Relaxed structures from a DFT study of Ti on Mo's site in MoTe2 (P63/mmc)

They can include metastable forms and reference structures, such as a clean host or a free molecule. Learned potentials proposed many of the starting structures, and made any amorphous part.

A periodic cell (Mo17Te36Ti), relaxed in r2SCAN+rVV10 with forces of up to 0.13 eV/Å left:
54
Lattice="10.6266 0 0 5.3133 9.2029 0 0 0 14.1809" pbc="T T T"
Te 5.313 1.025 1.744
Te 8.877 7.169 1.724
Te 12.388 7.161 1.736
Te 1.794 1.005 1.764
Te 8.828 1.011 1.756
Te 3.543 4.095 1.761
Te 7.098 4.098 1.761
Te 10.622 4.13 1.769
Te 5.322 7.178 1.766
Mo 3.569 2.039 3.544
Mo 7.04 2.044 3.547
Ti 10.61 2.033 3.543
Mo 5.317 5.115 3.546
Mo 12.406 5.146 3.546
Mo 8.842 5.176 3.546
Mo 7.141 8.138 3.542
Mo 14.13 8.14 3.541
Mo 10.624 8.175 3.544
Te 1.799 1.001 5.321
Te 5.313 1.017 5.345
Te 8.831 1.007 5.329
Te 3.544 4.091 5.33
Te 7.102 4.095 5.329
Te 10.623 4.119 5.322
Te 5.325 7.177 5.322
Te 8.877 7.168 5.362
Te 12.393 7.158 5.351
Te 3.541 2.042 8.834
Te 7.084 2.043 8.835
Te 10.625 2.043 8.834
Te 5.313 5.111 8.836
Te 8.857 5.109 8.836
Te 12.396 5.109 8.835
Te 7.085 8.18 8.837
Te 10.628 8.18 8.839
Te 14.168 8.178 8.837
Mo 1.775 1.029 10.629
Mo 5.317 1.029 10.629
Mo 8.86 1.028 10.63
Mo 3.547 4.094 10.63
Mo 7.088 4.095 10.63
Mo 10.631 4.093 10.63
Mo 5.318 7.162 10.629
Mo 8.86 7.162 10.63
Mo 12.404 7.16 10.63
Te 3.539 2.046 12.425
Te 7.082 2.046 12.424
Te 10.625 2.045 12.426
Te 5.311 5.114 12.424
Te 8.854 5.112 12.423
Te 12.395 5.112 12.425
Te 7.083 8.184 12.424
Te 10.627 8.182 12.421
Te 14.167 8.182 12.424

A periodic cell (Mo17Te36Ti, net moment 2 μB), relaxed in r2SCAN+rVV10:
54
Lattice="10.6266 0 0 5.3133 9.2029 0 0 0 14.1809" pbc="T T T"
Te 5.333 1.02 1.728
Te 8.846 1.022 1.749
Te 7.077 4.1 1.741
Te 10.623 4.127 1.745
Te 8.884 7.146 1.71
Te 12.387 7.179 1.717
Te 1.8 0.999 1.764
Te 3.522 4.089 1.77
Te 5.32 7.174 1.77
Mo 3.605 2.013 3.543
Mo 7.058 2.067 3.543
Ti 10.606 2.058 3.543
Mo 5.303 5.113 3.543
Mo 8.817 5.138 3.543
Mo 12.38 5.188 3.543
Mo 7.17 8.116 3.543
Mo 10.624 8.175 3.543
Mo 14.121 8.157 3.543
Te 1.801 0.999 5.323
Te 8.846 1.02 5.336
Te 3.523 4.088 5.317
Te 7.077 4.099 5.345
Te 10.623 4.124 5.34
Te 5.32 7.173 5.317
Te 5.334 1.018 5.359
Te 8.884 7.144 5.376
Te 12.387 7.176 5.368
Te 3.542 2.043 8.835
Te 7.085 2.045 8.837
Te 10.627 2.043 8.836
Te 5.31 5.112 8.837
Te 8.855 5.11 8.838
Te 12.397 5.111 8.837
Te 7.084 8.179 8.838
Te 10.627 8.18 8.84
Te 14.169 8.18 8.837
Mo 1.776 1.025 10.631
Mo 5.316 1.029 10.631
Mo 8.86 1.027 10.631
Mo 3.545 4.093 10.631
Mo 7.085 4.094 10.631
Mo 10.63 4.092 10.631
Mo 5.316 7.161 10.631
Mo 8.858 7.16 10.631
Mo 12.403 7.16 10.631
Te 3.541 2.045 12.426
Te 7.085 2.046 12.424
Te 10.627 2.043 12.426
Te 5.31 5.113 12.425
Te 8.854 5.111 12.422
Te 12.397 5.112 12.425
Te 7.084 8.18 12.425
Te 10.627 8.181 12.421
Te 14.168 8.181 12.425

A periodic cell (Mo17Te36Ti, charge +2), relaxed in r2SCAN+rVV10:
54
Lattice="10.6266 0 0 5.3133 9.2029 0 0 0 14.1809" pbc="T T T"
Te 8.88 1.037 1.733
Te 1.809 0.994 1.801
Te 5.37 1.03 1.776
Te 3.525 4.085 1.809
Te 7.076 4.098 1.779
Te 10.628 4.141 1.8
Te 5.316 7.152 1.774
Te 8.856 7.154 1.798
Te 12.428 7.211 1.771
Mo 3.613 1.999 3.594
Ti 10.562 2.015 3.585
Mo 7.116 2.075 3.607
Mo 5.313 5.12 3.599
Mo 8.799 5.102 3.605
Mo 12.391 5.207 3.596
Mo 7.056 8.123 3.607
Mo 10.664 8.204 3.595
Mo 14.203 8.188 3.605
Te 1.801 1.004 5.354
Te 5.364 1.033 5.4
Te 8.896 1.042 5.432
Te 3.524 4.084 5.355
Te 7.076 4.103 5.404
Te 10.629 4.13 5.358
Te 5.317 7.153 5.405
Te 8.864 7.162 5.377
Te 12.427 7.204 5.402
Te 3.529 2.034 8.79
Te 7.08 2.041 8.804
Te 10.624 2.041 8.804
Te 5.302 5.106 8.799
Te 8.848 5.103 8.795
Te 12.383 5.105 8.797
Te 7.074 8.174 8.802
Te 10.617 8.174 8.799
Te 14.162 8.178 8.806
Mo 1.771 1.022 10.581
Mo 5.31 1.024 10.571
Mo 8.855 1.023 10.581
Mo 3.534 4.084 10.572
Mo 7.083 4.093 10.574
Mo 10.623 4.089 10.581
Mo 5.311 7.153 10.577
Mo 8.85 7.154 10.573
Mo 12.396 7.158 10.573
Te 3.536 2.037 12.383
Te 7.075 2.042 12.376
Te 10.621 2.038 12.388
Te 5.3 5.1 12.377
Te 8.845 5.107 12.384
Te 12.388 5.108 12.38
Te 7.077 8.169 12.384
Te 10.618 8.176 12.374
Te 14.162 8.171 12.379

A periodic cell (Mo17Te36Ti, charge +2, net moment 2 μB), relaxed in r2SCAN+rVV10:
54
Lattice="10.6266 0 0 5.3133 9.2029 0 0 0 14.1809" pbc="T T T"
Te 5.318 1.01 1.749
Te 12.385 7.173 1.749
Te 1.812 0.994 1.8
Te 8.828 1.006 1.808
Te 3.524 4.081 1.822
Te 7.093 4.09 1.821
Te 10.623 4.146 1.796
Te 5.315 7.163 1.818
Te 8.882 7.177 1.752
Mo 3.622 2.002 3.613
Mo 7.004 2.012 3.609
Ti 10.636 2.054 3.586
Mo 5.304 5.107 3.599
Mo 8.838 5.207 3.608
Mo 12.4 5.206 3.614
Mo 7.153 8.117 3.607
Mo 14.103 8.124 3.608
Mo 10.635 8.188 3.602
Te 1.799 1.006 5.375
Te 5.326 1.007 5.443
Te 8.85 1.02 5.364
Te 3.532 4.086 5.372
Te 7.092 4.09 5.372
Te 10.625 4.13 5.379
Te 5.317 7.166 5.373
Te 8.883 7.177 5.438
Te 12.389 7.181 5.443
Te 3.535 2.042 8.79
Te 7.085 2.043 8.793
Te 10.624 2.044 8.794
Te 5.31 5.111 8.787
Te 8.856 5.11 8.793
Te 12.391 5.108 8.79
Te 7.081 8.182 8.794
Te 10.623 8.179 8.799
Te 14.167 8.182 8.793
Mo 1.774 1.028 10.573
Mo 5.317 1.031 10.566
Mo 8.862 1.027 10.573
Mo 3.546 4.093 10.564
Mo 7.088 4.095 10.565
Mo 10.631 4.095 10.573
Mo 5.317 7.162 10.567
Mo 8.855 7.16 10.567
Mo 12.406 7.159 10.566
Te 3.542 2.046 12.371
Te 7.084 2.046 12.371
Te 10.627 2.045 12.38
Te 5.312 5.111 12.366
Te 8.853 5.112 12.371
Te 12.4 5.112 12.371
Te 7.083 8.179 12.371
Te 10.627 8.18 12.36
Te 14.169 8.179 12.371

A periodic cell (Mo17Te36Ti, charge -2), relaxed in r2SCAN+rVV10:
54
Lattice="10.6266 0 0 5.3133 9.2029 0 0 0 14.1809" pbc="T T T"
Te 5.338 1.009 1.738
Te 12.411 7.16 1.742
Te 1.809 1.004 1.76
Te 8.861 1.008 1.766
Te 3.552 4.078 1.788
Te 7.113 4.084 1.778
Te 10.645 4.106 1.76
Te 5.337 7.158 1.779
Te 8.887 7.159 1.761
Mo 3.602 2.002 3.555
Mo 7.052 2.022 3.555
Ti 10.643 2.032 3.555
Mo 5.333 5.105 3.556
Mo 8.873 5.14 3.555
Mo 12.405 5.156 3.555
Mo 14.15 8.136 3.556
Mo 7.133 8.15 3.556
Mo 10.651 8.178 3.556
Te 1.809 1.005 5.348
Te 8.861 1.007 5.344
Te 3.551 4.078 5.322
Te 7.113 4.083 5.332
Te 5.337 7.158 5.333
Te 5.337 1.009 5.373
Te 10.646 4.104 5.352
Te 8.887 7.158 5.351
Te 12.412 7.16 5.37
Te 3.541 2.046 8.839
Te 7.083 2.045 8.838
Te 10.625 2.046 8.838
Te 5.311 5.112 8.836
Te 8.854 5.112 8.838
Te 12.396 5.111 8.836
Te 7.081 8.18 8.836
Te 10.624 8.182 8.841
Te 14.169 8.181 8.838
Mo 1.776 1.025 10.634
Mo 5.317 1.03 10.637
Mo 8.859 1.027 10.635
Mo 3.545 4.095 10.636
Mo 7.086 4.094 10.636
Mo 10.63 4.096 10.636
Mo 5.318 7.16 10.636
Mo 8.856 7.162 10.636
Mo 12.403 7.16 10.635
Te 3.539 2.045 12.434
Te 7.085 2.045 12.435
Te 10.626 2.044 12.433
Te 5.312 5.111 12.436
Te 8.852 5.112 12.433
Te 12.396 5.112 12.434
Te 7.082 8.181 12.434
Te 10.625 8.178 12.431
Te 14.168 8.181 12.432

A periodic cell (Mo17Te36Ti, charge -1, net moment 1 μB), relaxed in r2SCAN+rVV10 with forces of up to 0.13 eV/Å left:
54
Lattice="10.6266 0 0 5.3133 9.2029 0 0 0 14.1809" pbc="T T T"
Te 5.323 1.02 1.736
Te 8.892 7.16 1.713
Te 12.396 7.154 1.729
Te 1.807 1.007 1.756
Te 8.847 1.013 1.762
Te 3.554 4.093 1.758
Te 7.105 4.093 1.756
Te 10.635 4.117 1.75
Te 5.332 7.177 1.77
Mo 3.589 2.042 3.544
Mo 7.049 2.04 3.544
Ti 10.641 2.054 3.543
Mo 5.33 5.118 3.544
Mo 12.424 5.148 3.544
Mo 8.842 5.171 3.544
Mo 7.17 8.13 3.544
Mo 14.126 8.141 3.543
Mo 10.633 8.171 3.544
Te 1.807 1.006 5.331
Te 8.848 1.012 5.325
Te 3.553 4.094 5.33
Te 7.105 4.093 5.332
Te 10.635 4.114 5.337
Te 5.332 7.176 5.319
Te 5.322 1.018 5.353
Te 8.893 7.159 5.375
Te 12.398 7.153 5.358
Te 3.541 2.046 8.836
Te 7.083 2.045 8.836
Te 10.626 2.045 8.834
Te 5.313 5.114 8.835
Te 8.855 5.111 8.837
Te 12.397 5.111 8.836
Te 7.083 8.181 8.836
Te 10.627 8.182 8.839
Te 14.168 8.181 8.835
Mo 1.774 1.027 10.631
Mo 5.315 1.029 10.633
Mo 8.858 1.026 10.631
Mo 3.546 4.094 10.632
Mo 7.086 4.094 10.632
Mo 10.63 4.093 10.632
Mo 5.316 7.161 10.631
Mo 8.857 7.161 10.631
Mo 12.402 7.16 10.631
Te 3.539 2.045 12.428
Te 7.084 2.045 12.427
Te 10.626 2.044 12.428
Te 5.313 5.114 12.428
Te 8.854 5.112 12.427
Te 12.397 5.111 12.427
Te 7.083 8.181 12.426
Te 10.627 8.18 12.425
Te 14.168 8.18 12.426

A periodic cell (Mo17Te36Ti, charge +1, net moment 1 μB), relaxed in r2SCAN+rVV10 with forces of up to 0.13 eV/Å left:
54
Lattice="10.6266 0 0 5.3133 9.2029 0 0 0 14.1809" pbc="T T T"
Te 5.322 1.018 1.736
Te 7.086 4.102 1.75
Te 8.883 7.161 1.699
Te 12.388 7.168 1.718
Te 1.802 0.996 1.761
Te 8.845 1.017 1.752
Te 3.528 4.091 1.761
Te 10.618 4.126 1.75
Te 5.322 7.172 1.763
Mo 3.592 2.036 3.548
Ti 10.619 2.042 3.547
Mo 7.047 2.056 3.547
Mo 5.305 5.112 3.547
Mo 8.832 5.171 3.546
Mo 12.386 5.166 3.547
Mo 7.161 8.113 3.546
Mo 14.124 8.147 3.546
Mo 10.623 8.171 3.546
Te 1.801 0.996 5.331
Te 8.846 1.016 5.339
Te 3.529 4.092 5.332
Te 7.088 4.102 5.342
Te 10.618 4.124 5.339
Te 5.322 7.173 5.329
Te 5.322 1.017 5.356
Te 8.883 7.161 5.393
Te 12.388 7.169 5.373
Te 3.542 2.042 8.834
Te 7.085 2.043 8.835
Te 10.627 2.042 8.833
Te 5.312 5.11 8.835
Te 8.857 5.109 8.836
Te 12.396 5.109 8.835
Te 7.085 8.179 8.838
Te 10.628 8.18 8.839
Te 14.169 8.178 8.835
Mo 1.773 1.028 10.628
Mo 5.317 1.03 10.627
Mo 8.86 1.027 10.628
Mo 3.545 4.093 10.627
Mo 7.086 4.094 10.627
Mo 10.631 4.092 10.627
Mo 5.317 7.162 10.627
Mo 8.859 7.16 10.628
Mo 12.402 7.16 10.627
Te 3.54 2.047 12.422
Te 7.083 2.047 12.421
Te 10.625 2.046 12.423
Te 5.31 5.114 12.421
Te 8.855 5.113 12.419
Te 12.394 5.114 12.421
Te 7.083 8.182 12.42
Te 10.627 8.184 12.418
Te 14.167 8.182 12.421

A periodic cell (Mo17Te36Ti, charge +1, net moment 3 μB), relaxed in r2SCAN+rVV10:
54
Lattice="10.6266 0 0 5.3133 9.2029 0 0 0 14.1809" pbc="T T T"
Te 5.331 1.015 1.711
Te 8.892 7.181 1.714
Te 12.394 7.181 1.711
Te 1.809 1.01 1.762
Te 8.855 1.02 1.766
Te 3.537 4.089 1.777
Te 7.098 4.096 1.768
Te 10.635 4.138 1.759
Te 5.323 7.166 1.767
Mo 3.63 2.009 3.56
Mo 7.02 2.021 3.556
Ti 10.645 2.062 3.559
Mo 5.314 5.112 3.551
Mo 8.849 5.204 3.555
Mo 12.41 5.209 3.56
Mo 7.157 8.127 3.552
Mo 14.117 8.134 3.553
Mo 10.645 8.194 3.554
Te 1.811 1.007 5.343
Te 8.855 1.022 5.334
Te 3.538 4.091 5.33
Te 7.101 4.095 5.332
Te 10.632 4.139 5.347
Te 5.324 7.168 5.333
Te 5.335 1.011 5.399
Te 8.888 7.18 5.391
Te 12.398 7.189 5.397
Te 3.531 2.035 8.828
Te 7.076 2.035 8.828
Te 10.617 2.035 8.827
Te 5.303 5.102 8.826
Te 8.848 5.103 8.828
Te 12.386 5.101 8.826
Te 7.075 8.171 8.829
Te 10.619 8.172 8.835
Te 14.162 8.174 8.829
Mo 1.765 1.019 10.621
Mo 5.307 1.024 10.621
Mo 8.851 1.02 10.622
Mo 3.536 4.087 10.619
Mo 7.078 4.087 10.618
Mo 10.62 4.087 10.621
Mo 5.307 7.154 10.62
Mo 8.847 7.153 10.62
Mo 12.395 7.151 10.619
Te 3.53 2.041 12.417
Te 7.076 2.041 12.417
Te 10.616 2.039 12.419
Te 5.303 5.107 12.417
Te 8.844 5.107 12.416
Te 12.388 5.106 12.416
Te 7.075 8.175 12.417
Te 10.617 8.175 12.411
Te 14.159 8.175 12.417

A periodic cell (Mo37Te76Ti, charge +1, net moment 3 μB), relaxed in r2SCAN+rVV10:
114
Lattice="-12.3977 -9.2029 0 -14.1688 6.1353 0 -7.0844 0 -14.1809" pbc="T T T"
Te -21.238 -1.99 -12.45
Te -17.688 -1.998 -12.456
Te -12.411 1.023 -12.454
Te -17.664 4.084 -12.454
Te -17.651 -8.192 -12.404
Te -26.545 -5.1 -12.418
Te -22.999 -5.102 -12.403
Te -19.464 -5.055 -12.406
Te -15.928 -5.105 -12.401
Te -10.641 -2.053 -12.449
Te -28.282 -2.047 -12.447
Te -24.769 -2.027 -12.426
Te -14.155 -2.033 -12.415
Te -26.553 1.032 -12.424
Te -23.015 1.044 -12.424
Te -19.464 1.041 -12.414
Te -15.922 1.036 -12.419
Te -8.878 1.01 -12.406
Te -21.237 4.11 -12.402
Mo -15.827 -7.18 -10.62
Ti -19.462 -7.148 -10.618
Mo -28.33 -4.077 -10.622
Mo -24.775 -4.068 -10.624
Mo -14.147 -4.081 -10.621
Mo -21.249 -3.978 -10.623
Mo -17.678 -3.98 -10.621
Mo -8.915 -1.073 -10.621
Mo -26.54 -1.014 -10.623
Mo -23 -1 -10.624
Mo -19.455 -1.021 -10.623
Mo -15.936 -1.012 -10.622
Mo -12.372 -1 -10.622
Mo -14.142 2.049 -10.623
Mo -10.7 2.024 -10.622
Mo -24.788 2.06 -10.621
Mo -21.244 2.056 -10.621
Mo -17.686 2.071 -10.622
Mo -19.391 5.061 -10.62
Te -17.652 -8.192 -8.835
Te -23 -5.101 -8.844
Te -19.465 -5.054 -8.837
Te -15.927 -5.104 -8.839
Te -12.383 -5.105 -8.819
Te -10.642 -2.054 -8.793
Te -28.279 -2.047 -8.797
Te -24.766 -2.028 -8.822
Te -21.238 -1.99 -8.797
Te -17.688 -1.998 -8.787
Te -14.155 -2.032 -8.828
Te -23.014 1.042 -8.821
Te -19.462 1.039 -8.831
Te -15.92 1.037 -8.826
Te -12.411 1.023 -8.792
Te -8.88 1.012 -8.837
Te -21.237 4.109 -8.84
Te -17.662 4.083 -8.79
Te -14.146 4.102 -8.83
Te -19.482 -7.158 -5.341
Te -15.937 -7.158 -5.337
Te -12.397 -7.158 -5.331
Te -24.795 -4.09 -5.335
Te -21.255 -4.088 -5.338
Te -17.709 -4.089 -5.339
Te -14.169 -4.089 -5.335
Te -10.626 -4.09 -5.334
Te -23.026 -1.022 -5.333
Te -19.482 -1.021 -5.335
Te -15.938 -1.02 -5.334
Te -12.397 -1.023 -5.332
Te -8.854 -1.023 -5.337
Te -5.312 -1.024 -5.337
Te -21.254 2.045 -5.337
Te -17.711 2.045 -5.335
Te -14.169 2.048 -5.335
Te -10.627 2.046 -5.338
Te -15.938 5.112 -5.332
Mo -14.169 -8.18 -3.537
Mo -23.026 -5.112 -3.54
Mo -19.481 -5.112 -3.544
Mo -15.94 -5.111 -3.541
Mo -12.398 -5.111 -3.537
Mo -8.855 -5.112 -3.538
Mo -24.795 -2.046 -3.536
Mo -21.254 -2.043 -3.54
Mo -17.71 -2.044 -3.541
Mo -14.17 -2.045 -3.538
Mo -10.625 -2.045 -3.539
Mo -7.084 -2.046 -3.54
Mo -19.483 1.025 -3.54
Mo -15.94 1.024 -3.538
Mo -12.399 1.025 -3.539
Mo -8.856 1.023 -3.543
Mo -5.313 1.023 -3.543
Mo -17.711 4.091 -3.539
Mo -14.168 4.09 -3.537
Te -15.941 -7.156 -1.743
Te -12.397 -7.157 -1.739
Te -24.794 -4.091 -1.739
Te -21.252 -4.09 -1.747
Te -17.71 -4.091 -1.745
Te -14.169 -4.09 -1.741
Te -10.626 -4.09 -1.741
Te -7.085 -4.09 -1.741
Te -23.024 -1.023 -1.74
Te -19.481 -1.021 -1.745
Te -15.941 -1.021 -1.743
Te -12.397 -1.021 -1.744
Te -8.853 -1.021 -1.745
Te -5.314 -1.021 -1.746
Te -17.711 2.046 -1.743
Te -14.168 2.047 -1.74
Te -10.626 2.045 -1.745
Te -7.084 2.046 -1.748
Te -15.939 5.113 -1.74

A periodic cell (Mo37Te76Ti, net moment 2 μB), relaxed in r2SCAN+rVV10:
114
Lattice="-12.3977 -9.2029 0 -14.1688 6.1353 0 -7.0844 0 -14.1809" pbc="T T T"
Te -28.305 -2.059 -12.462
Te -10.666 -2.057 -12.453
Te -17.717 -2.001 -12.459
Te -17.681 4.074 -12.465
Te -17.68 -8.197 -12.404
Te -26.566 -5.108 -12.423
Te -23.032 -5.103 -12.443
Te -19.489 -5.066 -12.429
Te -15.961 -5.111 -12.408
Te -24.792 -2.034 -12.428
Te -21.265 -2.02 -12.427
Te -14.183 -2.037 -12.433
Te -26.58 1.024 -12.428
Te -23.037 1.041 -12.439
Te -19.493 1.041 -12.429
Te -15.948 1.029 -12.433
Te -12.413 1.03 -12.431
Te -8.892 1.011 -12.427
Te -21.261 4.114 -12.406
Mo -15.847 -7.189 -10.634
Ti -19.514 -7.133 -10.632
Mo -28.35 -4.082 -10.634
Mo -24.789 -4.082 -10.635
Mo -21.298 -4.063 -10.634
Mo -14.178 -4.079 -10.634
Mo -17.725 -3.994 -10.635
Mo -8.94 -1.054 -10.633
Mo -26.575 -1.025 -10.634
Mo -23.034 -0.989 -10.634
Mo -19.476 -1.006 -10.635
Mo -15.954 -1.016 -10.635
Mo -12.409 -1.022 -10.635
Mo -14.183 2.044 -10.635
Mo -24.809 2.05 -10.634
Mo -21.272 2.054 -10.634
Mo -17.715 2.06 -10.634
Mo -10.665 2.076 -10.633
Mo -19.401 5.05 -10.633
Te -17.678 -8.196 -8.862
Te -15.962 -5.11 -8.862
Te -21.261 4.114 -8.859
Te -23.034 -5.102 -8.825
Te -19.489 -5.065 -8.839
Te -12.41 -5.112 -8.84
Te -28.305 -2.057 -8.807
Te -10.668 -2.058 -8.815
Te -24.793 -2.034 -8.841
Te -21.265 -2.02 -8.841
Te -17.717 -2.001 -8.811
Te -14.182 -2.038 -8.836
Te -23.037 1.041 -8.828
Te -19.493 1.04 -8.839
Te -15.947 1.028 -8.838
Te -12.413 1.029 -8.837
Te -8.892 1.01 -8.839
Te -17.682 4.074 -8.802
Te -14.168 4.094 -8.846
Te -19.481 -7.158 -5.345
Te -15.937 -7.158 -5.341
Te -12.397 -7.158 -5.336
Te -24.796 -4.089 -5.339
Te -21.254 -4.088 -5.342
Te -17.709 -4.089 -5.343
Te -14.169 -4.09 -5.34
Te -10.628 -4.091 -5.339
Te -23.026 -1.023 -5.34
Te -19.482 -1.021 -5.342
Te -15.938 -1.021 -5.34
Te -12.397 -1.023 -5.34
Te -8.855 -1.023 -5.342
Te -5.313 -1.023 -5.343
Te -21.255 2.046 -5.342
Te -17.711 2.045 -5.34
Te -14.169 2.047 -5.341
Te -10.627 2.045 -5.342
Te -15.939 5.113 -5.337
Mo -14.168 -8.18 -3.541
Mo -23.024 -5.112 -3.545
Mo -19.481 -5.112 -3.548
Mo -15.939 -5.112 -3.545
Mo -12.398 -5.112 -3.541
Mo -8.855 -5.113 -3.544
Mo -24.794 -2.045 -3.54
Mo -21.253 -2.043 -3.545
Mo -17.71 -2.044 -3.546
Mo -14.168 -2.045 -3.543
Mo -10.626 -2.045 -3.544
Mo -7.084 -2.046 -3.546
Mo -19.483 1.024 -3.546
Mo -15.939 1.024 -3.544
Mo -12.398 1.023 -3.545
Mo -8.854 1.023 -3.548
Mo -5.312 1.023 -3.547
Mo -17.711 4.091 -3.544
Mo -14.168 4.09 -3.542
Te -21.251 -4.091 -1.752
Te -17.711 -4.09 -1.75
Te -19.481 -1.021 -1.751
Te -8.854 -1.021 -1.751
Te -10.626 2.044 -1.75
Te -7.083 2.046 -1.751
Te -15.941 -7.156 -1.748
Te -12.397 -7.158 -1.743
Te -24.794 -4.092 -1.745
Te -14.169 -4.09 -1.747
Te -10.626 -4.089 -1.746
Te -7.085 -4.091 -1.748
Te -23.024 -1.023 -1.745
Te -15.94 -1.022 -1.748
Te -12.397 -1.022 -1.748
Te -5.314 -1.021 -1.75
Te -17.712 2.045 -1.75
Te -14.168 2.046 -1.746
Te -15.941 5.112 -1.745

A periodic cell (Mo37Te76Ti, charge -2), relaxed in r2SCAN+rVV10:
114
Lattice="-12.3977 -9.2029 0 -14.1688 6.1353 0 -7.0844 0 -14.1809" pbc="T T T"
Te -17.673 -8.201 -12.426
Te -26.539 -5.127 -12.424
Te -22.996 -5.126 -12.417
Te -19.469 -5.096 -12.427
Te -15.937 -5.128 -12.416
Te -28.302 -2.065 -12.436
Te -24.767 -2.054 -12.427
Te -14.163 -2.059 -12.424
Te -10.629 -2.063 -12.434
Te -21.237 -2.03 -12.437
Te -17.698 -2.034 -12.438
Te -26.559 1.006 -12.427
Te -23.014 1.028 -12.427
Te -19.467 1.03 -12.426
Te -15.923 1.014 -12.432
Te -12.396 1.004 -12.435
Te -8.861 1.001 -12.424
Te -21.238 4.097 -12.416
Te -17.678 4.075 -12.436
Ti -19.464 -7.166 -10.632
Mo -15.872 -7.182 -10.633
Mo -28.312 -4.104 -10.632
Mo -24.772 -4.099 -10.632
Mo -14.157 -4.104 -10.632
Mo -21.252 -4.046 -10.633
Mo -17.685 -4.046 -10.633
Mo -8.877 -1.069 -10.631
Mo -26.541 -1.043 -10.632
Mo -23.003 -1.014 -10.633
Mo -19.466 -1.017 -10.634
Mo -15.933 -1.021 -10.632
Mo -12.393 -1.035 -10.631
Mo -24.797 2.035 -10.632
Mo -21.241 2.045 -10.631
Mo -17.684 2.038 -10.632
Mo -14.158 2.025 -10.632
Mo -10.662 2.025 -10.632
Mo -19.431 5.068 -10.631
Te -17.673 -8.201 -8.837
Te -22.995 -5.126 -8.847
Te -19.468 -5.095 -8.839
Te -15.938 -5.129 -8.85
Te -12.391 -5.13 -8.837
Te -28.303 -2.064 -8.829
Te -24.767 -2.055 -8.838
Te -14.165 -2.059 -8.839
Te -10.63 -2.063 -8.829
Te -21.237 -2.029 -8.83
Te -17.699 -2.035 -8.827
Te -23.014 1.027 -8.837
Te -19.466 1.027 -8.84
Te -15.924 1.014 -8.832
Te -12.397 1.004 -8.827
Te -8.862 1.002 -8.839
Te -21.238 4.097 -8.845
Te -17.678 4.074 -8.828
Te -14.141 4.076 -8.84
Te -19.481 -7.157 -5.346
Te -15.937 -7.156 -5.341
Te -12.398 -7.158 -5.336
Te -24.796 -4.089 -5.34
Te -21.255 -4.087 -5.342
Te -17.709 -4.09 -5.343
Te -14.168 -4.089 -5.34
Te -10.628 -4.091 -5.34
Te -23.026 -1.022 -5.339
Te -19.482 -1.021 -5.341
Te -15.938 -1.022 -5.339
Te -12.398 -1.024 -5.341
Te -8.855 -1.024 -5.343
Te -5.312 -1.023 -5.342
Te -21.254 2.045 -5.342
Te -17.711 2.045 -5.341
Te -14.169 2.047 -5.34
Te -10.627 2.046 -5.344
Te -15.94 5.113 -5.339
Mo -14.169 -8.18 -3.54
Mo -23.025 -5.112 -3.544
Mo -19.481 -5.111 -3.548
Mo -15.939 -5.112 -3.544
Mo -12.398 -5.112 -3.541
Mo -8.855 -5.112 -3.544
Mo -24.795 -2.046 -3.54
Mo -21.253 -2.044 -3.543
Mo -17.71 -2.045 -3.544
Mo -14.168 -2.045 -3.542
Mo -10.626 -2.045 -3.544
Mo -7.084 -2.046 -3.545
Mo -19.482 1.024 -3.544
Mo -15.939 1.024 -3.543
Mo -12.397 1.023 -3.545
Mo -8.855 1.023 -3.548
Mo -5.312 1.023 -3.547
Mo -17.711 4.09 -3.543
Mo -14.168 4.091 -3.542
Te -7.084 2.046 -1.752
Te -15.942 -7.156 -1.746
Te -12.398 -7.158 -1.743
Te -24.796 -4.091 -1.743
Te -21.252 -4.09 -1.749
Te -17.711 -4.091 -1.748
Te -14.169 -4.091 -1.744
Te -10.626 -4.09 -1.745
Te -7.084 -4.09 -1.746
Te -23.024 -1.021 -1.744
Te -19.481 -1.022 -1.748
Te -15.941 -1.021 -1.746
Te -12.397 -1.021 -1.746
Te -8.854 -1.021 -1.75
Te -5.314 -1.022 -1.748
Te -17.712 2.046 -1.746
Te -14.168 2.046 -1.745
Te -10.626 2.045 -1.749
Te -15.94 5.112 -1.744
